Relaxed structures from a DFT study of Zn on Si's site in SiO2 (P3221)

They can include metastable forms and reference structures, such as a clean host or a free molecule. Learned potentials proposed many of the starting structures, and made any amorphous part.

A periodic cell (O48Si23Zn, charge -2), relaxed in r2SCAN:
72
Lattice="-4.9196 -8.521 0 -9.8392 0 0 0 0 -10.8317" pbc="T T T"
Si -13.4 -6.232 -10.808
Si -8.468 -6.243 -10.812
Si -6.135 -1.991 -10.756
O -11.914 -5.981 -10.253
O -9.509 -1.903 -10.267
O -7.016 -5.964 -10.163
O -4.65 -1.746 -10.168
O -9.464 -6.737 -9.67
O -2.187 -2.531 -9.734
O -4.57 -6.644 -9.623
O -7.12 -2.541 -9.614
Si -10.986 -6.684 -9.079
Si -6.014 -6.417 -8.958
Si -8.621 -2.394 -8.974
Si -3.612 -2.24 -9.036
O -11.49 -8.115 -8.72
O -9.157 -3.891 -8.556
O -6.532 -7.818 -8.354
O -4.12 -3.592 -8.33
O -3.454 -1.099 -7.918
O -10.954 -5.616 -7.831
O -6.027 -5.263 -7.824
O -8.811 -1.471 -7.731
Si -10.028 -4.414 -7.298
Zn -12.633 -8.519 -7.224
Si -2.515 0.001 -7.221
Si -5.109 -4.106 -7.144
O -13.733 -7.05 -6.713
O -10.946 -3.256 -6.62
O -6.036 -2.906 -6.61
O -8.373 -7.42 -6.525
O -9.041 -4.928 -6.111
O -1.615 -0.703 -6.088
O -4.236 -4.629 -5.887
O -6.573 -0.404 -5.725
Si -3.703 -6.128 -5.47
Si -10.934 -2.104 -5.485
Si -8.533 -6.28 -5.406
Si -6.069 -1.835 -5.365
O -12.04 -5.984 -4.83
O -9.49 -1.876 -4.819
O -4.546 -1.786 -4.773
O -7.108 -5.989 -4.707
O -9.57 -6.776 -4.274
O -2.097 -2.558 -4.28
O -4.59 -6.618 -4.176
O -6.996 -2.539 -4.191
Si -11.055 -6.531 -3.686
Si -6.056 -6.453 -3.572
Si -8.482 -2.288 -3.634
Si -3.549 -2.279 -3.632
O -9.014 -3.659 -2.966
O -11.561 -7.863 -2.937
O -6.524 -7.862 -2.943
O -4.103 -3.608 -2.906
O -10.929 -5.404 -2.519
O -8.507 -1.129 -2.494
O -3.453 -1.128 -2.49
O -6.034 -5.343 -2.398
Si -9.981 -4.299 -1.847
Si -5.061 -4.222 -1.765
Si -7.579 0 -1.805
Si -2.537 0 -1.806
O -10.953 -3.178 -1.212
O -13.427 -7.391 -1.117
O -8.372 -7.393 -1.123
O -6.008 -3.115 -1.093
O -9.025 -4.915 -0.705
O -6.645 -0.658 -0.671
O -1.606 -0.659 -0.667
O -4.096 -4.861 -0.643
Si -10.975 -2.068 -0.038

A periodic cell (O48Si23Zn, atomic moments summing to 1.7 μB), relaxed in r2SCAN:
72
Lattice="-4.9196 -8.521 0 -9.8392 0 0 0 0 -10.8317" pbc="T T T"
Si -3.604 -6.233 -10.824
Si -6.094 -1.996 -10.822
O -11.961 -5.971 -10.235
O -7.033 -5.978 -10.169
O -9.519 -1.858 -10.215
O -4.634 -1.744 -10.189
O -9.491 -6.725 -9.677
O -7.075 -2.577 -9.666
O -2.166 -2.509 -9.689
O -4.58 -6.7 -9.626
Si -10.981 -6.558 -9.083
Si -8.561 -2.452 -9.052
Si -6.039 -6.462 -8.984
Si -3.615 -2.24 -9.038
O -11.488 -8.036 -8.654
O -9.124 -3.871 -8.511
O -6.557 -7.854 -8.358
O -4.137 -3.611 -8.371
O -3.516 -1.115 -7.891
O -10.973 -5.553 -7.81
O -6.003 -5.337 -7.817
O -8.624 -1.452 -7.789
Si -10.023 -4.367 -7.252
Zn -12.586 -8.513 -7.23
Si -7.491 -8.519 -7.222
Si -5.098 -4.153 -7.192
O -8.439 -7.406 -6.552
O -13.567 -7.081 -6.648
O -10.92 -3.177 -6.629
O -6.041 -2.966 -6.625
O -9.062 -4.91 -6.073
O -1.636 -0.661 -6.083
O -4.199 -4.654 -5.937
O -6.571 -0.486 -5.804
Si -10.958 -2.054 -5.459
Si -8.54 -6.28 -5.405
Si -3.648 -6.074 -5.39
Si -6.059 -1.958 -5.356
O -12.001 -5.953 -4.776
O -7.091 -6.013 -4.754
O -9.498 -1.816 -4.817
O -4.574 -1.781 -4.755
O -9.558 -6.779 -4.255
O -2.114 -2.541 -4.277
O -4.607 -6.67 -4.229
O -7.042 -2.546 -4.207
Si -11.017 -6.527 -3.62
Si -6.08 -6.489 -3.592
Si -8.524 -2.287 -3.619
Si -3.558 -2.283 -3.607
O -11.567 -7.898 -2.974
O -6.552 -7.892 -2.963
O -9.066 -3.664 -2.985
O -4.095 -3.654 -2.951
O -3.479 -1.153 -2.452
O -8.497 -1.149 -2.465
O -10.926 -5.435 -2.433
O -6.023 -5.372 -2.43
Si -9.988 -4.283 -1.815
Si -5.066 -4.237 -1.8
Si -7.574 -0.001 -1.804
Si -2.56 -0.002 -1.801
O -10.943 -3.148 -1.183
O -6.002 -3.084 -1.181
O -13.414 -7.372 -1.144
O -8.404 -7.378 -1.146
O -9.015 -4.871 -0.668
O -4.146 -4.856 -0.629
O -6.649 -0.627 -0.635
O -1.623 -0.627 -0.642
Si -8.479 -6.237 -0.002
Si -10.992 -2.034 -0.018

A periodic cell (O48Si23Zn, charge +2), relaxed in r2SCAN:
72
Lattice="-4.9196 -8.521 0 -9.8392 0 0 0 0 -10.8317" pbc="T T T"
Si -3.681 -6.264 -10.82
Si -10.946 -2.002 -10.737
O -12.025 -5.966 -10.287
O -4.573 -1.77 -10.278
O -7.034 -6.064 -10.172
O -9.474 -1.733 -10.132
O -7.002 -2.666 -9.903
O -9.504 -6.756 -9.737
O -4.591 -6.562 -9.532
O -2.113 -2.382 -9.519
Si -10.977 -6.448 -9.197
Si -8.372 -2.332 -9.14
Si -3.633 -2.196 -9.041
Si -6.065 -6.387 -8.928
O -11.354 -8.022 -8.68
O -12.912 -8.371 -8.461
O -8.922 -3.587 -8.311
O -4.166 -3.503 -8.282
O -6.54 -7.767 -8.213
O -10.867 -5.406 -7.973
O -8.058 -1.115 -7.964
O -3.696 -0.938 -7.949
O -6.068 -5.238 -7.791
Si -9.976 -4.24 -7.268
Si -7.537 -8.464 -7.192
Zn -10.363 -8.509 -7.096
Si -5.166 -4.069 -7.141
O -10.942 -3.097 -6.676
O -8.659 -7.422 -6.56
O -6.102 -2.891 -6.569
O -9.136 -4.89 -6.052
O -1.845 -0.685 -6.015
O -4.24 -4.621 -5.918
O -6.547 -0.412 -5.706
Si -8.684 -6.259 -5.367
Si -1.21 -2.061 -5.444
Si -6.205 -1.894 -5.266
O -7.199 -6.153 -4.777
O -9.64 -1.759 -4.757
Si -3.796 -5.286 -4.557
O -4.707 -1.871 -4.603
O -12.102 -5.685 -4.507
O -9.718 -6.763 -4.253
O -2.213 -2.688 -4.328
O -7.204 -2.56 -4.194
O -4.709 -6.52 -4.102
Si -6.24 -6.587 -3.558
Si -3.607 -2.395 -3.605
Si -8.666 -2.289 -3.579
Si -11.112 -6.496 -3.488
O -4.144 -4.039 -3.252
O -6.641 -8.036 -2.999
O -11.767 -7.862 -2.979
O -9.233 -3.678 -2.985
O -6.269 -5.434 -2.401
O -8.603 -1.208 -2.377
O -3.439 -1.428 -2.333
O -10.925 -5.523 -2.215
Si -5.182 -4.379 -1.877
Si -2.591 -0.14 -1.774
Si -7.675 -0.035 -1.784
Si -9.997 -4.306 -1.714
O -5.829 -2.995 -1.435
O -8.431 -7.473 -1.18
O -13.54 -7.478 -1.039
O -10.918 -3.206 -0.974
O -8.914 -4.887 -0.663
O -4.204 -4.933 -0.748
O -6.61 -0.616 -0.707
O -1.612 -0.646 -0.606
Si -6.002 -1.994 -0.162
Si -8.453 -6.304 -0.056

A periodic cell (O48Si23Zn, charge +2, atomic moments summing to 1.7 μB), relaxed in r2SCAN:
72
Lattice="-4.9196 -8.521 0 -9.8392 0 0 0 0 -10.8317" pbc="T T T"
Si -13.453 -6.264 -10.827
Si -10.973 -2.027 -10.755
O -11.97 -5.918 -10.317
O -4.547 -1.761 -10.261
O -6.948 -6.013 -10.222
O -9.485 -1.764 -10.147
O -6.975 -2.58 -9.809
O -9.439 -6.585 -9.726
O -4.531 -6.646 -9.55
O -2.108 -2.402 -9.517
Si -10.956 -6.453 -9.186
Si -8.426 -2.452 -9.185
Si -6.019 -6.427 -8.972
Si -3.624 -2.21 -9.017
O -11.362 -7.926 -8.687
O -8.929 -3.701 -8.364
O -6.581 -7.801 -8.309
O -4.167 -3.535 -8.299
O -10.926 -5.379 -7.955
O -8.518 -0.006 -7.998
O -3.686 -0.984 -7.907
O -5.992 -5.326 -7.784
O -8.353 -1.256 -7.827
Si -10.003 -4.265 -7.265
Si -7.544 -8.463 -7.221
Zn -10.443 -8.423 -7.145
Si -5.137 -4.119 -7.143
O -10.884 -3.044 -6.69
O -8.651 -7.417 -6.58
O -6.121 -2.984 -6.569
O -9.14 -4.887 -6.051
O -1.79 -0.626 -6.044
O -4.197 -4.606 -5.898
O -6.623 -0.505 -5.807
Si -1.183 -2.01 -5.457
Si -8.679 -6.262 -5.382
Si -6.218 -1.943 -5.303
O -7.202 -6.142 -4.776
O -9.62 -1.702 -4.757
O -4.725 -1.855 -4.64
O -12.093 -5.652 -4.464
Si -3.79 -5.26 -4.522
O -2.215 -2.626 -4.36
O -9.721 -6.78 -4.279
O -7.201 -2.592 -4.199
O -4.705 -6.502 -4.098
Si -6.237 -6.563 -3.557
Si -8.658 -2.281 -3.591
Si -3.612 -2.347 -3.636
Si -11.093 -6.499 -3.486
O -4.13 -3.994 -3.244
O -6.631 -8.01 -2.988
O -11.739 -7.883 -3.015
O -9.284 -3.659 -3.036
O -6.264 -5.413 -2.4
O -3.462 -1.382 -2.359
O -8.566 -1.224 -2.37
O -10.864 -5.566 -2.193
Si -5.168 -4.378 -1.858
Si -2.594 -0.113 -1.774
Si -7.639 -0.035 -1.801
Si -9.971 -4.307 -1.732
O -5.833 -3.014 -1.37
O -8.411 -7.441 -1.159
O -13.491 -7.462 -1.072
O -10.915 -3.232 -0.983
O -4.187 -4.939 -0.739
O -8.818 -4.819 -0.722
O -6.579 -0.611 -0.718
O -1.622 -0.668 -0.618
Si -8.4 -6.234 -0.064
Si -5.979 -1.967 -0.129

A periodic cell (O48Si23Zn, charge +4), relaxed in r2SCAN:
72
Lattice="-4.9196 -8.521 0 -9.8392 0 0 0 0 -10.8317" pbc="T T T"
Si -1.159 -2.005 -10.703
O -12.005 -5.992 -10.272
O -7.003 -6.054 -10.225
O -4.582 -1.706 -10.242
O -9.511 -1.707 -10.099
O -7.004 -2.644 -9.947
O -9.474 -6.749 -9.698
O -4.566 -6.654 -9.609
O -2.139 -2.349 -9.457
Si -10.928 -6.349 -9.182
Si -8.387 -2.381 -9.208
Si -6.041 -6.46 -9.001
Si -3.668 -2.178 -9
O -12.711 -8.359 -8.52
O -11.281 -7.95 -8.525
O -6.568 -7.847 -8.341
O -8.875 -3.554 -8.27
O -4.241 -3.495 -8.294
O -10.845 -5.333 -7.955
O -7.827 -1.062 -8.043
O -3.724 -0.958 -7.853
O -6.019 -5.364 -7.816
Si -7.504 -8.457 -7.217
Si -9.955 -4.179 -7.223
Si -5.166 -4.173 -7.161
Zn -10.229 -8.49 -6.861
O -10.914 -3.022 -6.67
O -8.623 -7.382 -6.571
O -6.206 -3.084 -6.545
O -9.115 -4.838 -6.021
O -1.784 -0.594 -6.013
O -4.215 -4.645 -5.936
O -6.736 -0.623 -5.874
Si -8.655 -6.213 -5.355
Si -1.217 -1.995 -5.435
Si -6.292 -2.087 -5.278
O -7.187 -6.105 -4.748
O -4.802 -1.843 -4.668
O -9.659 -1.736 -4.702
Si -3.795 -5.288 -4.553
O -12.096 -5.669 -4.491
O -2.283 -2.619 -4.385
O -9.739 -6.785 -4.316
O -4.702 -6.519 -4.085
O -7.268 -2.641 -4.144
Si -3.672 -2.355 -3.651
Si -6.231 -6.572 -3.533
Si -11.105 -6.503 -3.499
Si -8.728 -2.308 -3.522
O -4.172 -4 -3.286
O -11.732 -7.925 -3.067
O -6.66 -8.02 -2.995
O -9.34 -3.673 -2.936
O -6.252 -5.424 -2.369
O -3.52 -1.382 -2.388
O -8.569 -1.233 -2.332
O -10.93 -5.593 -2.182
Si -5.164 -4.357 -1.878
Si -2.625 -0.142 -1.796
Si -7.64 -0.024 -1.818
Si -10.06 -4.341 -1.66
O -5.801 -2.958 -1.444
O -8.464 -7.481 -1.175
O -13.481 -7.411 -1.139
O -10.974 -3.266 -0.879
O -4.166 -4.886 -0.747
O -6.592 -0.562 -0.696
O -8.946 -4.89 -0.625
O -1.652 -0.69 -0.64
Si -5.969 -1.952 -0.186
Si -8.439 -6.313 -0.06
Si -3.652 -6.244 -0.035

A periodic cell (O48Si23Zn, charge -1, atomic moments summing to 0.9 μB), relaxed in r2SCAN:
72
Lattice="-4.9196 -8.521 0 -9.8392 0 0 0 0 -10.8317" pbc="T T T"
Si -8.496 -6.257 -10.81
Si -13.426 -6.218 -10.829
Si -6.108 -2 -10.806
O -11.946 -5.947 -10.256
O -9.511 -1.861 -10.215
O -4.639 -1.746 -10.188
O -7.055 -5.976 -10.143
O -9.507 -6.774 -9.674
O -7.085 -2.574 -9.658
O -2.173 -2.516 -9.706
O -4.586 -6.648 -9.638
Si -11.016 -6.618 -9.092
Si -6.032 -6.432 -8.969
Si -8.566 -2.43 -9.013
Si -3.614 -2.236 -9.041
O -11.562 -8.064 -8.72
O -9.141 -3.88 -8.539
O -6.524 -7.834 -8.343
O -4.136 -3.591 -8.347
O -3.484 -1.098 -7.911
O -10.966 -5.582 -7.833
O -6.01 -5.302 -7.811
O -8.617 -1.508 -7.722
Si -10.026 -4.395 -7.282
Si -5.104 -4.125 -7.161
Zn -7.67 -0.001 -7.221
Si -2.536 0 -7.22
O -13.545 -7.019 -6.724
O -10.928 -3.215 -6.634
O -6.041 -2.937 -6.606
O -8.404 -7.423 -6.53
O -9.057 -4.929 -6.097
O -1.606 -0.685 -6.096
O -4.218 -4.642 -5.907
O -6.639 -0.457 -5.721
Si -10.947 -2.087 -5.472
Si -8.536 -6.283 -5.402
Si -3.65 -6.096 -5.435
Si -6.091 -1.901 -5.347
O -12.008 -5.956 -4.79
O -9.498 -1.874 -4.808
O -4.581 -1.747 -4.766
O -7.096 -6.002 -4.735
O -9.56 -6.775 -4.255
O -2.127 -2.545 -4.295
O -4.596 -6.664 -4.234
O -7.021 -2.572 -4.182
Si -11.03 -6.521 -3.638
Si -6.057 -6.484 -3.597
Si -8.503 -2.301 -3.612
Si -3.57 -2.266 -3.631
O -6.534 -7.888 -2.963
O -4.123 -3.623 -2.962
O -11.561 -7.872 -2.945
O -9.027 -3.671 -2.945
O -10.933 -5.409 -2.465
O -8.504 -1.135 -2.485
O -3.462 -1.144 -2.467
O -6.019 -5.376 -2.423
Si -12.498 -8.52 -1.804
Si -9.99 -4.288 -1.809
Si -5.067 -4.231 -1.805
Si -2.544 0 -1.804
O -10.941 -3.143 -1.19
O -6.01 -3.105 -1.154
O -13.424 -7.383 -1.126
O -8.385 -7.38 -1.141
O -9.052 -4.902 -0.65
O -4.111 -4.848 -0.664
O -6.644 -0.648 -0.661
O -1.611 -0.63 -0.646
Si -10.975 -2.036 -0.015

A periodic cell (O48Si23Zn, charge +1, atomic moments summing to 0.9 μB), relaxed in r2SCAN:
72
Lattice="-4.9196 -8.521 0 -9.8392 0 0 0 0 -10.8317" pbc="T T T"
Si -13.395 -6.22 -10.796
Si -10.945 -2.051 -10.805
O -11.891 -5.856 -10.349
O -6.942 -5.978 -10.207
O -9.454 -1.863 -10.209
O -4.552 -1.759 -10.239
O -6.982 -2.68 -9.819
O -9.421 -6.648 -9.712
O -2.103 -2.499 -9.624
O -4.498 -6.49 -9.513
Si -10.94 -6.494 -9.195
Si -8.447 -2.552 -9.184
Si -3.571 -2.196 -9.03
Si -6.001 -6.348 -8.941
O -11.516 -7.928 -8.827
O -8.988 -3.891 -8.498
O -6.516 -7.724 -8.277
O -4.123 -3.52 -8.301
O -3.51 -1.004 -7.956
O -10.951 -5.49 -7.898
O -8.897 -0.306 -7.915
O -6.027 -5.206 -7.781
O -8.351 -1.547 -7.798
Si -10.002 -4.334 -7.296
Si -7.508 -8.433 -7.223
Zn -11.879 -8.286 -7.122
Si -5.127 -4.025 -7.147
O -10.852 -3.07 -6.747
O -8.521 -7.371 -6.561
O -6.038 -2.822 -6.574
O -1.707 -0.622 -6.063
O -9.136 -4.877 -6.048
O -4.211 -4.571 -5.906
Si -10.974 -2.025 -5.516
O -6.698 -0.404 -5.494
Si -8.651 -6.265 -5.399
Si -6.162 -1.872 -5.244
O -9.567 -1.776 -4.787
O -7.215 -6.043 -4.7
O -4.671 -1.784 -4.596
O -12.097 -5.714 -4.527
Si -3.775 -5.244 -4.546
O -2.18 -2.646 -4.413
O -9.703 -6.783 -4.291
O -7.12 -2.625 -4.173
O -4.702 -6.47 -4.1
Si -8.594 -2.298 -3.604
Si -3.546 -2.335 -3.641
Si -11.076 -6.509 -3.514
Si -6.229 -6.52 -3.537
O -4.094 -3.98 -3.261
O -6.599 -7.979 -2.98
O -9.171 -3.685 -3.024
O -11.709 -7.855 -2.935
O -6.204 -5.393 -2.36
O -3.372 -1.385 -2.358
O -8.549 -1.196 -2.413
O -10.877 -5.513 -2.267
Si -5.109 -4.344 -1.85
Si -9.952 -4.304 -1.764
Si -2.543 -0.099 -1.762
Si -7.638 -0.034 -1.759
O -5.79 -2.996 -1.362
O -8.372 -7.437 -1.147
O -10.913 -3.187 -1.111
O -13.476 -7.469 -0.993
O -4.094 -4.914 -0.775
O -8.864 -4.846 -0.703
O -6.603 -0.651 -0.684
O -1.569 -0.647 -0.608
Si -5.985 -1.995 -0.085
Si -8.392 -6.241 -0.036

A periodic cell (O48Si23Zn, charge +1, atomic moments summing to 2.6 μB), relaxed in r2SCAN:
72
Lattice="-4.9196 -8.521 0 -9.8392 0 0 0 0 -10.8317" pbc="T T T"
Si -13.447 -6.257 -10.816
O -11.945 -6.068 -10.231
O -6.997 -5.975 -10.194
O -9.533 -1.843 -10.211
O -4.641 -1.729 -10.189
O -9.445 -6.703 -9.666
O -7.076 -2.589 -9.671
O -2.174 -2.513 -9.698
O -4.556 -6.715 -9.587
Si -10.928 -6.566 -9.079
Si -8.569 -2.508 -9.109
Si -6.038 -6.469 -8.986
Si -3.622 -2.234 -9.041
O -11.448 -8.046 -8.61
O -9.101 -3.889 -8.484
O -6.559 -7.861 -8.365
O -4.149 -3.611 -8.39
O -8.755 -1.419 -7.873
O -3.519 -1.12 -7.884
O -10.976 -5.557 -7.81
O -6.005 -5.344 -7.813
Zn -12.639 -8.511 -7.225
Si -7.495 -8.519 -7.222
Si -10.031 -4.372 -7.226
Si -5.111 -4.145 -7.215
O -8.439 -7.397 -6.56
O -13.702 -7.099 -6.563
O -10.924 -3.171 -6.632
O -6.053 -2.963 -6.633
O -9.075 -4.912 -6.051
O -1.635 -0.654 -6.082
O -4.173 -4.635 -5.963
O -6.526 -0.463 -5.859
Si -10.961 -2.049 -5.457
Si -8.544 -6.287 -5.399
Si -6.025 -1.936 -5.374
Si -3.655 -6.013 -5.322
O -11.998 -5.946 -4.767
O -9.484 -1.807 -4.848
O -4.543 -1.798 -4.771
O -7.095 -6.008 -4.745
O -2.094 -2.542 -4.26
O -9.56 -6.793 -4.25
O -4.615 -6.677 -4.218
O -7.029 -2.467 -4.22
Si -11.008 -6.528 -3.602
Si -6.107 -6.503 -3.577
Si -8.523 -2.27 -3.631
Si -3.546 -2.295 -3.602
O -11.585 -7.893 -2.971
O -6.566 -7.917 -2.978
O -9.043 -3.661 -3.006
O -4.086 -3.679 -2.963
O -8.519 -1.149 -2.463
O -10.906 -5.428 -2.425
O -5.998 -5.397 -2.413
O -3.49 -1.176 -2.433
Si -9.96 -4.271 -1.826
Si -5.042 -4.252 -1.789
Si -7.593 -0.005 -1.804
Si -2.581 -0.003 -1.805
O -8.407 -7.352 -1.171
O -10.911 -3.127 -1.192
O -5.983 -3.095 -1.184
O -13.442 -7.38 -1.147
O -8.998 -4.843 -0.656
O -4.121 -4.864 -0.609
O -6.674 -0.634 -0.628
O -1.64 -0.607 -0.634
Si -8.451 -6.221 -0.015
Si -6.088 -1.999 -0.004
Si -1.181 -2.019 -0.03

A periodic cell (O48Si23Zn, charge +3, atomic moments summing to 0.9 μB), relaxed in r2SCAN:
72
Lattice="-4.9196 -8.521 0 -9.8392 0 0 0 0 -10.8317" pbc="T T T"
Si -10.952 -1.984 -10.726
O -12.015 -5.974 -10.288
O -4.549 -1.743 -10.258
O -7.033 -6.092 -10.194
O -9.472 -1.674 -10.117
O -6.98 -2.591 -9.87
O -9.506 -6.799 -9.696
O -4.578 -6.637 -9.607
O -2.092 -2.36 -9.486
Si -10.963 -6.394 -9.187
Si -8.373 -2.305 -9.154
Si -6.042 -6.447 -8.981
Si -3.618 -2.203 -9.025
O -11.366 -7.983 -8.588
O -12.852 -8.274 -8.33
O -6.525 -7.829 -8.274
O -8.903 -3.512 -8.271
O -4.158 -3.525 -8.301
O -10.856 -5.345 -7.981
O -8.017 -1.016 -7.943
O -3.688 -0.966 -7.893
O -6.019 -5.32 -7.825
Si -7.497 -8.466 -7.198
Si -9.97 -4.191 -7.249
Si -5.141 -4.142 -7.176
Zn -5.324 -0.002 -7.033
O -10.941 -3.06 -6.657
O -8.634 -7.41 -6.575
O -6.132 -2.994 -6.607
O -9.119 -4.862 -6.057
O -1.803 -0.632 -5.993
O -4.229 -4.635 -5.926
O -6.665 -0.566 -5.874
Si -8.675 -6.232 -5.374
Si -1.217 -2.03 -5.42
Si -6.252 -2.043 -5.304
O -7.203 -6.131 -4.767
O -9.655 -1.765 -4.703
O -4.776 -1.826 -4.65
O -12.115 -5.669 -4.482
Si -3.811 -5.28 -4.545
O -2.273 -2.647 -4.354
O -9.748 -6.77 -4.311
O -7.241 -2.641 -4.207
O -4.72 -6.513 -4.086
Si -3.665 -2.36 -3.633
Si -6.252 -6.574 -3.543
Si -11.113 -6.495 -3.491
Si -8.684 -2.33 -3.543
O -4.19 -4.001 -3.278
O -11.734 -7.91 -3.054
O -6.669 -8.022 -2.996
O -9.256 -3.711 -2.95
O -6.285 -5.422 -2.384
O -3.504 -1.397 -2.363
O -8.542 -1.252 -2.352
O -10.929 -5.56 -2.192
Si -5.193 -4.365 -1.876
Si -2.625 -0.137 -1.783
Si -7.629 -0.04 -1.817
Si -10.022 -4.33 -1.674
O -5.831 -2.982 -1.411
O -8.474 -7.482 -1.178
O -13.488 -7.45 -1.118
O -10.921 -3.212 -0.934
O -4.188 -4.918 -0.768
O -6.569 -0.574 -0.706
O -8.957 -4.906 -0.604
O -1.642 -0.657 -0.624
Si -5.971 -1.957 -0.156
Si -8.469 -6.332 -0.04
Si -3.66 -6.263 -0.04

A periodic cell (O48Si23Zn, charge +1, atomic moments summing to 0.8 μB), relaxed in r2SCAN:
72
Lattice="-4.9196 -8.521 0 -9.8392 0 0 0 0 -10.8317" pbc="T T T"
Si -13.439 -6.263 -10.813
Si -6.089 -2.013 -10.83
O -11.935 -6.074 -10.231
O -6.991 -5.982 -10.186
O -9.532 -1.848 -10.205
O -4.642 -1.74 -10.185
O -9.437 -6.722 -9.669
O -7.077 -2.6 -9.665
O -2.175 -2.526 -9.701
O -4.549 -6.722 -9.585
Si -10.92 -6.585 -9.081
Si -8.572 -2.523 -9.106
Si -6.032 -6.481 -8.981
Si -3.621 -2.246 -9.04
O -11.455 -8.066 -8.634
O -9.104 -3.904 -8.484
O -6.553 -7.876 -8.366
O -4.147 -3.625 -8.392
O -8.767 -1.43 -7.87
O -3.515 -1.133 -7.884
O -10.963 -5.591 -7.801
O -5.998 -5.36 -7.805
Si -10.024 -4.397 -7.222
Si -5.105 -4.157 -7.213
Zn -7.696 -0.005 -7.222
Si -2.566 -0.016 -7.221
O -8.425 -7.416 -6.551
O -13.712 -7.116 -6.552
O -10.923 -3.201 -6.625
O -6.042 -2.977 -6.626
O -9.056 -4.927 -6.052
O -1.624 -0.679 -6.087
O -4.155 -4.657 -5.971
O -6.519 -0.471 -5.86
Si -10.957 -2.072 -5.455
Si -8.529 -6.302 -5.395
Si -6.017 -1.936 -5.374
Si -3.646 -6.027 -5.313
O -11.989 -5.96 -4.762
O -9.479 -1.831 -4.848
O -4.533 -1.806 -4.772
O -7.081 -6.022 -4.737
O -2.09 -2.559 -4.256
O -9.548 -6.803 -4.247
O -4.6 -6.691 -4.205
O -7.019 -2.47 -4.22
Si -10.995 -6.538 -3.597
Si -6.094 -6.518 -3.569
Si -8.513 -2.279 -3.631
Si -3.542 -2.304 -3.599
O -11.572 -7.9 -2.96
O -6.554 -7.934 -2.977
O -9.022 -3.671 -2.998
O -4.087 -3.686 -2.959
O -8.517 -1.15 -2.47
O -10.891 -5.434 -2.424
O -5.986 -5.415 -2.403
O -3.484 -1.185 -2.431
Si -9.947 -4.278 -1.822
Si -5.037 -4.263 -1.783
Si -7.589 -0.012 -1.802
Si -2.574 -0.013 -1.803
O -8.395 -7.354 -1.175
O -10.898 -3.132 -1.192
O -5.985 -3.111 -1.176
O -13.435 -7.387 -1.142
O -4.11 -4.868 -0.604
O -8.99 -4.85 -0.647
O -6.677 -0.651 -0.625
O -1.638 -0.615 -0.628
Si -8.443 -6.23 -0.013
Si -1.178 -2.028 -0.028
